Relaxed structures: Ba5Pd2Sn

One point defect at a time was put into Ba5Pd2Sn: Pd vacancy (site 2 of 2); H interstitial. The perfect cell has 32 atoms. Its lattice was held, and the atoms relaxed.

A neutral Pd vacancy (site 2 of 2) in Ba5Pd2Sn (Fmmm), 32-atom cell, spin-polarized, relaxed in PBEsol:
{"group": "Cmm2", "cell": {"a": 12.061, "b": 15.747, "c": 12.059}, "sites": [["Ba", "4d", 0.2406, 0, 0.4922], ["Ba", "4d", 0.2482, 0, 0.0061], ["Ba", "4e", 0, 0.1338, 0.9222], ["Ba", "4e", 0, 0.1374, 0.5813], ["Ba", "4e", 0, 0.3608, 0.4114], ["Ba", "4e", 0, 0.365, 0.0743], ["Ba", "8f", 0.1704, 0.1378, 0.2481], ["Ba", "8f", 0.1734, 0.3668, 0.7539], ["Pd", "2a", 0, 0, 0.1318], ["Pd", "2a", 0, 0, 0.3667], ["Pd", "2b", 0, 0.5, 0.8832], ["Pd", "4d", 0.1192, 0.5, 0.2528], ["Pd", "4d", 0.1205, 0, 0.7483], ["Sn", "4c", 0.25, 0.25, 0.5036], ["Sn", "4c", 0.25, 0.25, 0.9977]]}

A neutral Pd vacancy (site 2 of 2) in Ba5Pd2Sn (Fmmm), 32-atom cell, spin-polarized, relaxed in r2SCAN (doubtful):
{"group": "Cmm2", "cell": {"a": 12.283, "b": 16.137, "c": 12.282}, "sites": [["Ba", "4d", 0.238, 0, 0.4921], ["Ba", "4d", 0.247, 0, 0.0055], ["Ba", "4e", 0, 0.1366, 0.9199], ["Ba", "4e", 0, 0.1403, 0.5824], ["Ba", "4e", 0, 0.3595, 0.4114], ["Ba", "4e", 0, 0.3632, 0.0778], ["Ba", "8f", 0.17, 0.1397, 0.248], ["Ba", "8f", 0.1718, 0.3646, 0.7533], ["Pd", "2a", 0, 0, 0.1336], ["Pd", "2a", 0, 0, 0.3654], ["Pd", "2b", 0, 0.5, 0.8863], ["Pd", "4d", 0.1184, 0.5, 0.2529], ["Pd", "4d", 0.1186, 0, 0.7479], ["Sn", "4c", 0.25, 0.25, 0.5024], ["Sn", "4c", 0.25, 0.25, 0.9969]]}

A neutral H interstitial in Ba5Pd2Sn (Fmmm), 32-atom cell, spin-polarized, relaxed in PBEsol:
{"group": "Amm2", "cell": {"a": 12.059, "b": 12.061, "c": 15.747}, "sites": [["Ba", "4c", 0.1703, 0, 0.1149], ["Ba", "4c", 0.1711, 0, 0.3841], ["Ba", "4c", 0.327, 0, 0.6149], ["Ba", "4c", 0.3365, 0, 0.8899], ["Ba", "4d", 0, 0.1719, 0.6148], ["Ba", "4d", 0, 0.1724, 0.8858], ["Ba", "4e", 0.5, 0.1659, 0.1096], ["Ba", "4e", 0.5, 0.1698, 0.3858], ["Ba", "8f", 0.2518, 0.2488, 0.7508], ["H", "2b", 0.5, 0, 0.0013], ["Pd", "4c", 0.117, 0, 0.749], ["Pd", "4c", 0.3818, 0, 0.2502], ["Pd", "4d", 0, 0.1192, 0.2497], ["Pd", "4e", 0.5, 0.1184, 0.7505], ["Sn", "8f", 0.2493, 0.2486, 0.4994]]}

A neutral H interstitial in Ba5Pd2Sn (Fmmm), 32-atom cell, spin-polarized, relaxed in r2SCAN:
{"group": "Amm2", "cell": {"a": 12.282, "b": 12.283, "c": 16.137}, "sites": [["Ba", "4c", 0.169, 0, 0.113], ["Ba", "4c", 0.1697, 0, 0.387], ["Ba", "4c", 0.3277, 0, 0.6136], ["Ba", "4c", 0.3361, 0, 0.8903], ["Ba", "4d", 0, 0.171, 0.6131], ["Ba", "4d", 0, 0.1718, 0.8869], ["Ba", "4e", 0.5, 0.1652, 0.1085], ["Ba", "4e", 0.5, 0.1691, 0.3876], ["Ba", "8f", 0.2518, 0.2496, 0.2506], ["H", "2b", 0.5, 0, 0.0005], ["Pd", "4c", 0.1166, 0, 0.7492], ["Pd", "4c", 0.383, 0, 0.2507], ["Pd", "4d", 0, 0.1175, 0.2496], ["Pd", "4e", 0.5, 0.1167, 0.7503], ["Sn", "8f", 0.2498, 0.25, 0.4994]]}
